Relaxed structures: La2Nb2O5S2

One point defect at a time was put into La2Nb2O5S2: S vacancy; Nb vacancy; B interstitial. The perfect cell has 33 atoms. Its lattice was held, and the atoms relaxed.

La2Nb2O5S2 (I4/mmm), relaxed in PBEsol:
{"group": "I4/mmm", "cell": {"a": 4.043, "c": 22.365}, "sites": [["La", "4e", 0, 0, 0.335], ["Nb", "4e", 0, 0, 0.0844], ["O", "2a", 0, 0, 0], ["O", "8g", 0, 0.5, 0.0945], ["S", "4e", 0, 0, 0.2024]]}

A neutral S vacancy in La2Nb2O5S2 (I4/mmm), 33-atom cell, relaxed in r2SCAN:
{"group": "Fmm2", "cell": {"a": 5.754, "b": 17.262, "c": 22.691}, "sites": [["La", "4a", 0, 0, 0.3361], ["La", "4a", 0, 0, 0.6636], ["La", "8c", 0, 0.166, 0.8339], ["La", "8c", 0, 0.1676, 0.163], ["Nb", "4a", 0, 0, 0.0926], ["Nb", "4a", 0, 0, 0.9221], ["Nb", "8c", 0, 0.1657, 0.5869], ["Nb", "8c", 0, 0.1671, 0.4193], ["O", "4a", 0, 0, 0.0005], ["O", "8b", 0.25, 0.25, 0.0935], ["O", "8b", 0.25, 0.25, 0.4032], ["O", "8c", 0, 0.1667, 0.499], ["O", "16e", 0.249, 0.0828, 0.9039], ["O", "16e", 0.2498, 0.0837, 0.5941], ["S", "4a", 0, 0, 0.7955], ["S", "8c", 0, 0.1642, 0.2969], ["S", "8c", 0, 0.1658, 0.702]]}

A neutral S vacancy in La2Nb2O5S2 (I4/mmm), 33-atom cell, relaxed in PBEsol:
{"group": "Fmm2", "cell": {"a": 5.718, "b": 17.154, "c": 22.365}, "sites": [["La", "4a", 0, 0, 0.3363], ["La", "4a", 0, 0, 0.6643], ["La", "8c", 0, 0.1664, 0.1661], ["La", "8c", 0, 0.1684, 0.8365], ["Nb", "4a", 0, 0, 0.0806], ["Nb", "4a", 0, 0, 0.9097], ["Nb", "8c", 0, 0.1661, 0.4125], ["Nb", "8c", 0, 0.1669, 0.5823], ["O", "4a", 0, 0, 0.9995], ["O", "8b", 0.25, 0.25, 0.0965], ["O", "8b", 0.25, 0.25, 0.4064], ["O", "8c", 0, 0.1663, 0.5006], ["O", "16e", 0.2493, 0.0835, 0.9052], ["O", "16e", 0.2495, 0.083, 0.0959], ["S", "4a", 0, 0, 0.2042], ["S", "8c", 0, 0.1644, 0.7035], ["S", "8c", 0, 0.1655, 0.2971]]}

A neutral Nb vacancy in La2Nb2O5S2 (I4/mmm), 33-atom cell, relaxed in r2SCAN:
{"group": "Fmm2", "cell": {"a": 5.754, "b": 17.262, "c": 22.691}, "sites": [["La", "4a", 0, 0, 0.3297], ["La", "4a", 0, 0, 0.6589], ["La", "8c", 0, 0.1611, 0.165], ["La", "8c", 0, 0.1648, 0.8302], ["Nb", "4a", 0, 0, 0.9238], ["Nb", "8c", 0, 0.1662, 0.5819], ["Nb", "8c", 0, 0.1666, 0.4161], ["O", "4a", 0, 0, 0.9983], ["O", "8b", 0.25, 0.25, 0.0995], ["O", "8b", 0.25, 0.25, 0.4011], ["O", "8c", 0, 0.1733, 0.4966], ["O", "16e", 0.2269, 0.095, 0.6004], ["O", "16e", 0.2474, 0.0844, 0.4032], ["S", "4a", 0, 0, 0.205], ["S", "4a", 0, 0, 0.7963], ["S", "8c", 0, 0.1669, 0.2994], ["S", "8c", 0, 0.1708, 0.7048]]}

A neutral Nb vacancy in La2Nb2O5S2 (I4/mmm), 33-atom cell, relaxed in PBEsol:
{"group": "Fmm2", "cell": {"a": 5.718, "b": 17.154, "c": 22.365}, "sites": [["La", "4a", 0, 0, 0.3398], ["La", "4a", 0, 0, 0.6704], ["La", "8c", 0, 0.1611, 0.8344], ["La", "8c", 0, 0.1648, 0.17], ["Nb", "4a", 0, 0, 0.0773], ["Nb", "8c", 0, 0.166, 0.4171], ["Nb", "8c", 0, 0.1666, 0.5852], ["O", "4a", 0, 0, 0.0014], ["O", "8b", 0.25, 0.25, 0.0995], ["O", "8b", 0.25, 0.25, 0.3999], ["O", "8c", 0, 0.1731, 0.5034], ["O", "16e", 0.2285, 0.0941, 0.3985], ["O", "16e", 0.2479, 0.0842, 0.5976], ["S", "4a", 0, 0, 0.2046], ["S", "4a", 0, 0, 0.7946], ["S", "8c", 0, 0.167, 0.7017], ["S", "8c", 0, 0.1712, 0.2949]]}

A neutral B interstitial in La2Nb2O5S2 (I4/mmm), 33-atom cell, relaxed in r2SCAN:
34
Lattice="4.0687 4.0687 0 8.1374 -4.0687 0 -2.0344 -2.0344 -11.3454" pbc="T T T"
O 10.172 -2.024 -11.29
B 4.096 -2.187 -10.835
Nb 1.932 -1.987 -9.732
Nb 6.212 -1.986 -9.715
Nb 10.192 -1.992 -9.464
O 4.072 -2.107 -9.37
O 6.038 0.034 -9.283
O 6.161 -4.033 -9.23
O 2.08 0.035 -9.219
O -0.07 -2.002 -9.05
O 8.241 -1.986 -9.039
La 4.066 -4.044 -7.555
La 8.152 -4.026 -7.56
La 4.093 0.045 -7.557
S 2.086 -1.99 -6.896
S 6.068 -1.995 -6.894
S 10.187 -1.991 -6.778
S 8.103 -3.992 -4.695
S 4.081 0.09 -4.682
S 8.14 0.053 -4.682
La 6.051 -2.002 -3.768
La 10.14 -1.986 -3.757
La 2.084 -1.893 -3.839
O 6.155 0.263 -2.48
O 10.374 -0.004 -2.443
O 1.744 0.131 -2.435
O 4.135 2.085 -2.069
O 7.915 -1.931 -1.939
O 4.207 -1.835 -1.857
Nb -0.037 -0.107 -1.841
Nb 4.653 -0.123 -1.174
Nb 7.594 -0.185 -1.145
O 9.134 0.197 0
O 3.119 0.339 -0.015

A neutral B interstitial in La2Nb2O5S2 (I4/mmm), 33-atom cell, relaxed in PBEsol:
34
Lattice="4.0433 4.0433 0 8.0866 -4.0433 0 -2.0216 -2.0216 -11.1826" pbc="T T T"
O 6.068 -6.048 -11.132
B 4.067 -2.171 -10.685
Nb 1.928 -1.969 -9.569
Nb 6.171 -1.972 -9.555
Nb 10.129 -1.976 -9.306
O 4.048 -2.085 -9.211
O 6.115 -3.998 -9.09
O 2.072 0.035 -9.079
O 6.003 0.039 -9.136
O -0.058 -1.983 -8.904
O 8.179 -1.976 -8.892
La 4.039 -4.015 -7.445
La 8.101 -3.997 -7.447
La 4.07 0.045 -7.447
S 2.073 -1.973 -6.785
S 6.031 -1.983 -6.778
S 10.125 -1.977 -6.662
S 8.05 -3.966 -4.618
S 8.09 0.049 -4.615
S 4.053 0.092 -4.617
La 2.072 -1.883 -3.799
La 6.012 -1.991 -3.729
La 10.078 -1.977 -3.713
O 6.102 0.245 -2.483
O 10.293 -0.002 -2.426
O 1.758 0.118 -2.42
O 4.108 2.059 -2.048
O 7.874 -1.918 -1.922
O 4.159 -1.864 -1.828
Nb -0.034 -0.104 -1.844
Nb 7.557 -0.165 -1.154
Nb 4.612 -0.136 -1.174
O 9.086 0.208 -0.001
O 3.095 0.339 -0.017
